Relaxed structures: ZnSiN2

In ZnSiN2, every Si atom was replaced by Ge or Sn. Each began in the structure of ZnSiN2, and the atoms and the lattice relaxed within its symmetry.

ZnGeN2 (P3m1), held on the lattice of ZnSiN2, relaxed in PBE (Quantum ESPRESSO):
{"group": "P3m1", "cell": {"a": 3.072, "c": 5.268}, "sites": [["Ge", "1a", 0, 0, 0.0202], ["N", "1a", 0, 0, 0.3537], ["N", "1b", "1/3", "2/3", 0.8791], ["Zn", "1b", "1/3", "2/3", 0.4969]]}
